CuZnSn (Fmmm)

The starting structure is that of Al2Cu (I4/mcm), with Al replaced by equal parts of Zn and Sn in one ordered arrangement.

The geometry is from PBE (VASP, 500 eV cutoff) under symmetry constraints. Values from the machine-learned potential PET-MAD-S 1.6 follow a separate relaxation.

Computing times, on virtual CPUs of a shared server
Method | k-points | One run
PBE (VASP) | 9×9×9 | 3.5 min on 2 CPUs
PET-MAD-S 1.6 | n/a | under 1 s on 1 CPU
One run is the wall time to compute the 6-atom cell from scratch, at fixed geometry with those k-points, plus any analysis of its bands, orbitals and charges, which differs between methods.

The density of states is a broadened average over interpolated bands, and can be 20% or more from the value at the Fermi level itself.

The crystal is orthorhombic (Fmmm). Its primitive cell in fractional coordinates:
a, b, c = 6.59, 5.492, 5.203 Å; α, β, γ = 76.02°, 53.97°, 50.01°
Cu 0.25 0.25 0.25
Cu 0.75 0.75 0.75
Zn 0.2726 0.2726 0.7274
Zn 0.7274 0.7274 0.2726
Sn 0.1672 0.8328 0.1672
Sn 0.8328 0.1672 0.8328

Formation energy (eV/atom): PBE gives 0.041, PET-MAD-S 1.6 gives 0.070
Volume per atom (Å³): PBE gives 18.97, PET-MAD-S 1.6 gives 18.44
Bulk modulus (GPa): PET-MAD-S 1.6 gives 66
Density of states at E_F (states/eV per atom): PBE gives 0.29

It has no band gap in PBE.

At 0 K, PET-MAD-S 1.6 finds no imaginary vibration in a supercell of 48 atoms. In PBE it is unstable against its elements.